Relaxed structures: Sc3InN

In Sc3InN, every N atom was replaced by B or C. Each began in the structure of Sc3InN, and the atoms and the lattice relaxed within its symmetry.

Sc3InN (Pm-3m), relaxed in rev-vdW-DF2 (VASP):
{"group": "Pm-3m", "cell": {"a": 4.441}, "sites": [["In", "1a", 0, 0, 0], ["N", "1b", 0.5, 0.5, 0.5], ["Sc", "3c", 0, 0.5, 0.5]]}

Sc3InB (Pm-3m), relaxed in rev-vdW-DF2 (VASP):
{"group": "Pm-3m", "cell": {"a": 4.658}, "sites": [["B", "1b", 0.5, 0.5, 0.5], ["In", "1a", 0, 0, 0], ["Sc", "3c", 0, 0.5, 0.5]]}

Sc3InC (Pm-3m), relaxed in rev-vdW-DF2 (VASP):
{"group": "Pm-3m", "cell": {"a": 4.526}, "sites": [["C", "1b", 0.5, 0.5, 0.5], ["In", "1a", 0, 0, 0], ["Sc", "3c", 0, 0.5, 0.5]]}

Sc3InB (Pm-3m), held on the lattice of Sc3InN, relaxed in rev-vdW-DF2 (VASP):
{"group": "Pm-3m", "cell": {"a": 4.441}, "sites": [["B", "1b", 0.5, 0.5, 0.5], ["In", "1a", 0, 0, 0], ["Sc", "3c", 0, 0.5, 0.5]]}

Sc3InB (Pm-3m), held on the lattice of Sc3InN, relaxed in r2SCAN (our DFT code):
{"group": "Pm-3m", "cell": {"a": 4.455}, "sites": [["B", "1b", 0.5, 0.5, 0.5], ["In", "1a", 0, 0, 0], ["Sc", "3c", 0, 0.5, 0.5]]}

Sc3InB (Pm-3m), held on the lattice of Sc3InN, relaxed in PBE (CP2K):
{"group": "Pm-3m", "cell": {"a": 4.472}, "sites": [["B", "1b", 0.5, 0.5, 0.5], ["In", "1a", 0, 0, 0], ["Sc", "3c", 0, 0.5, 0.5]]}
